Tetragonal Zr3Ni4Si6 from first principles

The starting structure is that of Zr3Cu4Si6 (I4/mmm), with Cu replaced by Ni.

Method
VASP relaxed the atoms and the lattice in PBE, with PBE PAW potentials (Si, Ni_pv, Zr_sv), a 520 eV cutoff, Gaussian smearing of 0.1 eV and 7×7×7 k-points along the computed cell's own vectors. The spins are collinear and spin–orbit coupling is left out, so no moment has an orbital part. An atom's moment is the part within a sphere round it, so the atoms' moments needn't add up to the cell's.

Computing times, on virtual CPUs of a shared server
Method | k-points | Work | Runs | Total CPU time
PBE (VASP) | 7×7×7 | 1 cell of 13 atoms, relaxed | 5 | 2.6 h
A total includes any relaxation, mostly from another method's geometry, and further runs for band edges, spin states, other properties or references, whose cells and meshes can differ.

The PBE formation energy is against the pure elements, each relaxed by the same method, and has no fitted corrections. In a test on known compounds, such values lay typically 0.05 eV per atom from measured enthalpies, and over 0.18 in one case of ten. It doesn't show whether the crystal is stable against other compounds.

Structure
The crystal is tetragonal (I4/mmm). Its 13-atom cell in JSON:
{"lattice_angstrom": [[0.0, -3.7313, 0.0], [-3.7313, 0.0, 0.0], [1.8657, -1.8657, -13.7059]], "species": ["Si", "Si", "Si", "Si", "Si", "Si", "Ni", "Ni", "Ni", "Ni", "Zr", "Zr", "Zr"], "fractional": [[0.75, 0.75, 0.5], [0.25, 0.25, 0.5], [0.5424, 0.4576, 0.9152], [0.4576, 0.5424, 0.0848], [0.1398, 0.8602, 0.7204], [0.8602, 0.1398, 0.2796], [0.911, 0.589, 0.1779], [0.411, 0.089, 0.1779], [0.089, 0.411, 0.8221], [0.589, 0.911, 0.8221], [0.0, 0.0, 0.0], [0.6725, 0.3275, 0.655], [0.3275, 0.6725, 0.345]]}

Spin moments in μB, in the same order of atoms:
PBE: 0.00 0.00 0.00 0.00 0.00 0.00 0.00 0.00 0.00 0.00 0.00 0.00 0.00

Results
Property | Method and value
Net spin moment of the 13-atom cell | PBE gives 0.00 μB
Formation energy | PBE gives −0.731 eV/atom
Volume | PBE gives 14.68 Å³ per atom

In PBE the state given has no atom with a moment of 0.1 μB or more, and no gap or one of under 0.1 eV. Its spins started with sizes of 1.5 μB on Ni. The crystal was first relaxed from a start with parallel spins, and two other patterns of signs were then tried at that geometry. Both ended with much the same moments as the first. An order that wasn't tried may lie lower. The relaxation kept the symmetry of the atoms and their starting spins. Any distortions of under 0.02 Å were then averaged out.